Relaxed structures: HInO2

The crystal structure of HInO2 was changed from Pmn21 to Pnnm, Pa-3 or P213. The composition was held, and the atoms and the lattice relaxed within each structure's symmetry.

HInO2 (Pmn21), relaxed in LDA (VASP):
{"group": "Pmn2_1", "cell": {"a": 3.261, "b": 4.497, "c": 5.239}, "sites": [["H", "2a", 0, 0.7661, 0.4904], ["In", "2a", 0, 0.7428, 0.9971], ["O", "2a", 0, 0.5285, 0.6299], ["O", "2a", 0, 0.9738, 0.3645]]}

HInO2 (Pnnm), unstable to distortion according to a learned potential, relaxed in LDA (VASP):
{"group": "Pnnm", "cell": {"a": 4.491, "b": 5.237, "c": 3.26}, "sites": [["H", "2c", 0, 0.5, 0], ["In", "2a", 0, 0, 0], ["O", "4g", 0.2218, 0.3679, 0]]}

HInO2 (Pa-3), started as Pa-3, unstable to distortion according to a learned potential, relaxed in LDA (VASP):
{"group": "Pa-3", "cell": {"a": 5.278}, "sites": [["H", "4b", 0, 0, 0.5], ["In", "4a", 0, 0, 0], ["O", "8c", 0.132, 0.632, 0.868]]}
